Relaxed structures: YN

A uniaxial stress strained YN along [001]. Positive strain is tensile. The atoms and the rest of the lattice relaxed, so that the only stress is the imposed one.

YN (Fm-3m), relaxed in LDA (ABINIT):
{"group": "Fm-3m", "cell": {"a": 4.82}, "sites": [["N", "4b", 0, 0, 0.5], ["Y", "4a", 0, 0, 0]]}

YN (Fm-3m), -1% uniaxial strain along [001], relaxed in HSE06 (our DFT code):
{"group": "I4/mmm", "cell": {"a": 3.459, "c": 4.833}, "sites": [["N", "2b", 0, 0, 0.5], ["Y", "2a", 0, 0, 0]]}

YN (Fm-3m), -1% uniaxial strain along [001], relaxed in PBEsol (Quantum ESPRESSO):
{"group": "I4/mmm", "cell": {"a": 3.441, "c": 4.808}, "sites": [["N", "2b", 0, 0, 0.5], ["Y", "2a", 0, 0, 0]]}

YN (Fm-3m), -1% uniaxial strain along [001], relaxed in r2SCAN (our DFT code):
{"group": "I4/mmm", "cell": {"a": 3.469, "c": 4.847}, "sites": [["N", "2b", 0, 0, 0.5], ["Y", "2a", 0, 0, 0]]}

YN (Fm-3m), -1% uniaxial strain along [001], relaxed in LDA (ABINIT):
{"group": "I4/mmm", "cell": {"a": 3.415, "c": 4.772}, "sites": [["N", "2b", 0, 0, 0.5], ["Y", "2a", 0, 0, 0]]}

YN (Fm-3m), +1% uniaxial strain along [001], relaxed in HSE06 (our DFT code):
{"group": "I4/mmm", "cell": {"a": 3.445, "c": 4.93}, "sites": [["N", "2b", 0, 0, 0.5], ["Y", "2a", 0, 0, 0]]}

YN (Fm-3m), +1% uniaxial strain along [001], relaxed in PBEsol (Quantum ESPRESSO):
{"group": "I4/mmm", "cell": {"a": 3.428, "c": 4.905}, "sites": [["N", "2b", 0, 0, 0.5], ["Y", "2a", 0, 0, 0]]}

YN (Fm-3m), +1% uniaxial strain along [001], relaxed in r2SCAN (our DFT code):
{"group": "I4/mmm", "cell": {"a": 3.455, "c": 4.945}, "sites": [["N", "2b", 0, 0, 0.5], ["Y", "2a", 0, 0, 0]]}

YN (Fm-3m), +1% uniaxial strain along [001], relaxed in LDA (ABINIT):
{"group": "I4/mmm", "cell": {"a": 3.402, "c": 4.869}, "sites": [["N", "2b", 0, 0, 0.5], ["Y", "2a", 0, 0, 0]]}

YN (Fm-3m), +2% uniaxial strain along [001], relaxed in HSE06 (our DFT code):
{"group": "I4/mmm", "cell": {"a": 3.438, "c": 4.979}, "sites": [["N", "2b", 0, 0, 0.5], ["Y", "2a", 0, 0, 0]]}

YN (Fm-3m), +2% uniaxial strain along [001], relaxed in PBEsol (Quantum ESPRESSO):
{"group": "I4/mmm", "cell": {"a": 3.421, "c": 4.954}, "sites": [["N", "2b", 0, 0, 0.5], ["Y", "2a", 0, 0, 0]]}

YN (Fm-3m), +2% uniaxial strain along [001], relaxed in r2SCAN (our DFT code):
{"group": "I4/mmm", "cell": {"a": 3.448, "c": 4.994}, "sites": [["N", "2b", 0, 0, 0.5], ["Y", "2a", 0, 0, 0]]}

YN (Fm-3m), +2% uniaxial strain along [001], relaxed in LDA (ABINIT):
{"group": "I4/mmm", "cell": {"a": 3.396, "c": 4.917}, "sites": [["N", "2b", 0, 0, 0.5], ["Y", "2a", 0, 0, 0]]}

YN (Fm-3m), +2% uniaxial strain along [001], other dimensions held, relaxed in HSE06 (our DFT code):
{"group": "I4/mmm", "cell": {"a": 3.452, "c": 4.979}, "sites": [["N", "2b", 0, 0, 0.5], ["Y", "2a", 0, 0, 0]]}

YN (Fm-3m), +2% uniaxial strain along [001], other dimensions held, relaxed in PBEsol (Quantum ESPRESSO):
{"group": "I4/mmm", "cell": {"a": 3.434, "c": 4.954}, "sites": [["N", "2b", 0, 0, 0.5], ["Y", "2a", 0, 0, 0]]}

YN (Fm-3m), +2% uniaxial strain along [001], other dimensions held, relaxed in r2SCAN (our DFT code):
{"group": "I4/mmm", "cell": {"a": 3.462, "c": 4.994}, "sites": [["N", "2b", 0, 0, 0.5], ["Y", "2a", 0, 0, 0]]}

YN (Fm-3m), +2% uniaxial strain along [001], other dimensions held, relaxed in LDA (ABINIT):
{"group": "I4/mmm", "cell": {"a": 3.409, "c": 4.917}, "sites": [["N", "2b", 0, 0, 0.5], ["Y", "2a", 0, 0, 0]]}
